Tetragonal GdCr2Ge2 from first principles

This crystal was built from GdFe2Ge2 (I4/mmm; itself made from LaMn2Ge2 by substitution) by replacing Fe by Cr.

Method
VASP relaxed the cell in PBEsol, with PBE PAW potentials (Cr_pv, Ge_d, Gd), a 500 eV cutoff, Gaussian smearing of 0.1 eV. That geometry also served for r2SCAN (VASP). A copy was also relaxed with the machine-learned potential PET-OMat-S.

Computing times, on virtual CPUs of a shared Intel Xeon server
Method | k-points | One run
PBEsol (VASP) | 9×9×9 | 4.8 min on 8 CPUs
r2SCAN (VASP) | 9×9×9 | 38 min on 2 CPUs
PET-OMat-S | n/a | under 1 s on 1 CPU
One run is the wall time to compute the 5-atom cell from scratch, at fixed geometry with those k-points, plus any analysis of its bands, orbitals and charges, which differs between methods.

A machine-learned potential finds that this structure, once disturbed, distorts and gains at least 9 meV per atom. PBEsol: Without U the 4f levels lie too near the Fermi level. r2SCAN: Without U the 4f levels lie too near the Fermi level. The density of states is a broadened average over interpolated bands, and can be 20% or more from the value at the Fermi level itself. The spins were started parallel, and another order may lie lower.

Structure
data_GdCr2Ge2
_symmetry_space_group_name_H-M 'I4/mmm'
_symmetry_Int_Tables_number 139
_cell_length_a 3.858
_cell_length_b 3.858
_cell_length_c 11.001
_cell_angle_alpha 90
_cell_angle_beta 90
_cell_angle_gamma 90
loop_
_atom_site_label
_atom_site_fract_x
_atom_site_fract_y
_atom_site_fract_z
Cr1 0 0.5 0.25
Ge1 0 0 0.3834
Gd1 0 0 0

Properties
Method | Formation energy (eV/atom) | Spin moment per atom (μB) | Volume per atom (Å³) | Density of states at E_F (states/eV per atom)
PBEsol | −0.317 | 1.67 | 16.37 | 0.96
PET-OMat-S | −0.329 | n/a | 17.05 | n/a
r2SCAN | n/a | 2.61 | n/a | 0.48

It has no band gap in PBEsol, and the states at the Fermi level are mainly Cr d.

Stability
At 0 K, PET-OMat-S finds it unstable, with imaginary vibration at the zone centre (down to 61i cm⁻¹).